Relaxed structures: CaSnS2

Films of CaSnS2 were cut with (001), (100) or (101) faces. Each has the bulk's composition, and bare surfaces. Indices refer to the conventional cell of the ordered crystal (P4/nmm). On the cubic axes of the simpler crystal in which Ca and Sn aren't told apart, (001) is of the type {100}, (100) is of the type {110} and (101) is of the type {221}. The in-plane lattice was held at the bulk's, and all atoms relaxed.

The (001) surface of CaSnS2 (P4/nmm), 11.4 Å film, relaxed in HSE06:
8
Lattice="4.0745 0 0 0 4.0745 0 0 0 21.519" pbc="T T F"
S 2.037 2.028 6.633
Sn 0 4.065 6.555
Ca 2.037 2.028 9.319
S 0 4.065 9.304
S 2.037 2.028 12.215
Ca 0 4.065 12.2
S 0 4.065 14.886
Sn 2.037 2.028 14.964

The (001) surface of CaSnS2 (P4/nmm), 11.4 Å film, relaxed in PBEsol:
8
Lattice="4.0291 0 0 0 4.0291 0 0 0 21.519" pbc="T T F"
Sn 0 4.02 6.596
S 2.015 2.005 6.654
Ca 2.015 2.005 9.332
S 0 4.02 9.328
S 2.015 2.005 12.191
Ca 0 4.02 12.187
Sn 2.015 2.005 14.923
S 0 4.02 14.865

The (001) surface of CaSnS2 (P4/nmm), 11.4 Å film, relaxed in r2SCAN:
8
Lattice="4.0744 0 0 0 4.0744 0 0 0 21.519" pbc="T T F"
S 2.037 2.028 6.639
Sn 0 4.065 6.55
Ca 2.037 2.028 9.324
S 0 4.065 9.305
S 2.037 2.028 12.214
Ca 0 4.065 12.195
S 0 4.065 14.88
Sn 2.037 2.028 14.969

The (100) surface of CaSnS2 (P4/nmm), 8.1 Å film, relaxed in HSE06:
16
Lattice="4.0745 0 0 0 11.6252 0 0 0 19.044" pbc="T T F"
Sn 2.028 8.372 5.529
S 2.028 10.762 6.381
S 2.028 4.496 6.553
Ca 2.028 1.789 7.024
S 4.065 7.725 7.116
Sn 4.065 5.198 8.042
Ca 4.065 10.321 8.259
S 4.065 1.568 8.751
S 2.028 10.058 10.293
Ca 2.028 1.304 10.785
Sn 2.028 6.427 11.002
S 2.028 3.9 11.928
Ca 4.065 9.836 12.02
S 4.065 7.129 12.491
S 4.065 0.863 12.663
Sn 4.065 3.253 13.515

The (100) surface of CaSnS2 (P4/nmm), 8.1 Å film, relaxed in PBEsol:
16
Lattice="4.0291 0 0 0 11.4444 0 0 0 19.044" pbc="T T F"
Sn 2.005 7.95 5.871
S 2.005 10.461 6.451
S 2.005 4.367 6.722
Ca 2.005 1.66 6.979
S 4.02 7.475 7.52
Sn 4.02 4.836 8.325
Ca 4.02 10.121 8.309
S 4.02 1.555 8.711
S 2.005 9.89 10.333
Ca 2.005 1.323 10.735
Sn 2.005 6.608 10.719
S 2.005 3.969 11.524
Ca 4.02 9.785 12.065
S 4.02 7.077 12.323
S 4.02 0.984 12.593
Sn 4.02 3.494 13.173

The (100) surface of CaSnS2 (P4/nmm), 8.1 Å film, relaxed in r2SCAN:
16
Lattice="4.0744 0 0 0 11.6055 0 0 0 19.044" pbc="T T F"
Sn 2.028 8.27 5.624
S 2.028 10.699 6.396
S 2.028 4.477 6.607
Ca 2.028 1.757 7.002
S 4.065 7.673 7.239
Sn 4.065 5.126 8.129
Ca 4.065 10.293 8.279
S 4.065 1.557 8.734
S 2.028 10.049 10.31
Ca 2.028 1.312 10.765
Sn 2.028 6.48 10.915
S 2.028 3.933 11.805
Ca 4.065 9.849 12.042
S 4.065 7.129 12.437
S 4.065 0.907 12.648
Sn 4.065 3.336 13.42

The (101) surface of CaSnS2 (P4/nmm), 7.6 Å film, relaxed in HSE06:
16
Lattice="12.3186 0 0 0 4.0745 0 0 0 19.6709" pbc="T T F"
Sn 3.631 2.028 6.082
S 9.759 4.065 6.747
S 2.496 4.065 7.282
S 5.624 2.028 7.746
Ca 12.083 4.065 7.823
Ca 8.503 2.028 7.866
Sn 5.197 4.065 9.434
S 12.154 2.028 9.68
S 7.724 4.065 9.991
Sn 2.363 2.028 10.237
Ca 7.795 2.028 11.847
Ca 11.375 4.065 11.804
S 1.935 4.065 11.925
S 5.064 2.028 12.389
S 10.119 2.028 12.924
Sn 3.928 4.065 13.589

The (101) surface of CaSnS2 (P4/nmm), 7.6 Å film, relaxed in PBEsol:
16
Lattice="12.1329 0 0 0 4.0291 0 0 0 19.6709" pbc="T T F"
Sn 3.645 2.005 6.205
S 9.542 4.02 6.748
S 2.481 4.02 7.416
Ca 11.872 4.02 7.75
S 5.598 2.005 7.877
Ca 8.431 2.005 8.008
S 11.879 2.005 9.577
Sn 5.137 4.02 9.576
Sn 2.308 2.005 10.095
S 7.7 4.02 10.094
Ca 11.147 4.02 11.662
S 1.847 4.02 11.794
Ca 7.707 2.005 11.921
S 4.965 2.005 12.255
S 10.037 2.005 12.923
Sn 3.8 4.02 13.466

The (101) surface of CaSnS2 (P4/nmm), 7.6 Å film, relaxed in r2SCAN:
16
Lattice="12.2999 0 0 0 4.0744 0 0 0 19.6709" pbc="T T F"
Sn 3.687 2.028 6.06
S 9.733 4.065 6.758
S 2.522 4.065 7.242
S 5.662 2.028 7.758
Ca 12.086 4.065 7.764
Ca 8.537 2.028 7.943
Sn 5.217 4.065 9.443
S 12.102 2.028 9.621
S 7.746 4.065 10.05
Sn 2.331 2.028 10.228
Ca 11.311 4.065 11.728
Ca 7.762 2.028 11.907
S 1.886 4.065 11.912
S 5.026 2.028 12.429
S 10.115 2.028 12.913
Sn 3.861 4.065 13.611
